Relaxed structures: La2Fe3

Films of La2Fe3 with (10-10) faces were cut to different thicknesses. Each has the bulk's composition, and bare surfaces. The in-plane lattice was held at the bulk's, and all atoms relaxed.

The (10-10) surface of La2Fe3 (P-3m1), 3.5 Å film, spin-polarized, relaxed in PBEsol:
5
Lattice="4.0586 0 0 0 7.8367 0 0 0 15.3425" pbc="T T F"
Fe 0 7.446 6.416
La 0 1.945 6.855
Fe 2.029 0 7.671
La 0 5.892 8.488
Fe 0 0.391 8.927

The (10-10) surface of La2Fe3 (P-3m1), 7.0 Å film, spin-polarized, relaxed in PBEsol:
10
Lattice="4.0586 0 0 0 7.8367 0 0 0 18.8563" pbc="T T F"
Fe 0 7.632 6.539
La 0 2.076 6.679
Fe 2.029 0.165 7.655
La 0 5.69 8.523
Fe 0 0.35 8.997
Fe 2.029 7.487 9.859
La 2.029 2.146 10.334
Fe 0 7.672 11.201
La 2.029 5.76 12.177
Fe 2.029 0.204 12.317

The (10-10) surface of La2Fe3 (P-3m1), 10.5 Å film, spin-polarized, relaxed in PBEsol:
15
Lattice="4.0586 0 0 0 7.8367 0 0 0 22.3701" pbc="T T F"
Fe 0 7.589 6.513
La 0 2.037 6.603
Fe 2.029 0.169 7.675
La 0 5.799 8.524
Fe 0 0.502 8.964
Fe 2.029 7.613 10.004
La 2.029 2.313 10.153
Fe 0 0 11.185
La 2.029 5.524 12.217
Fe 2.029 0.223 12.366
Fe 0 7.334 13.406
La 0 2.037 13.846
Fe 2.029 7.668 14.695
La 0 5.799 15.768
Fe 0 0.247 15.857
